Relaxed structures: LaAlO3

A uniaxial stress strained LaAlO3 along [001]. Positive strain is tensile. Indices refer to the conventional cell of the ordered crystal (Pm-3m). The atoms and the rest of the lattice relaxed, so that the only stress is the imposed one.

LaAlO3 (Pm-3m), +1% uniaxial strain along [001], relaxed in PBE (VASP):
{"group": "P4/mmm", "cell": {"a": 3.8, "c": 3.849}, "sites": [["Al", "1a", 0, 0, 0], ["La", "1d", 0.5, 0.5, 0.5], ["O", "1b", 0, 0, 0.5], ["O", "2f", 0, 0.5, 0]]}

LaAlO3 (Pm-3m), +2% uniaxial strain along [001], relaxed in PBE (VASP):
{"group": "P4/mmm", "cell": {"a": 3.791, "c": 3.887}, "sites": [["Al", "1a", 0, 0, 0], ["La", "1d", 0.5, 0.5, 0.5], ["O", "1b", 0, 0, 0.5], ["O", "2f", 0, 0.5, 0]]}

LaAlO3 (Pm-3m), +3% uniaxial strain along [001], relaxed in PBE (VASP):
{"group": "P4/mmm", "cell": {"a": 3.781, "c": 3.925}, "sites": [["Al", "1a", 0, 0, 0], ["La", "1d", 0.5, 0.5, 0.5], ["O", "1b", 0, 0, 0.5], ["O", "2f", 0, 0.5, 0]]}

LaAlO3 (Pm-3m), +3% uniaxial strain along [001], other dimensions held, relaxed in PBE (VASP):
{"group": "P4/mmm", "cell": {"a": 3.811, "c": 3.925}, "sites": [["Al", "1a", 0, 0, 0], ["La", "1d", 0.5, 0.5, 0.5], ["O", "1b", 0, 0, 0.5], ["O", "2f", 0, 0.5, 0]]}
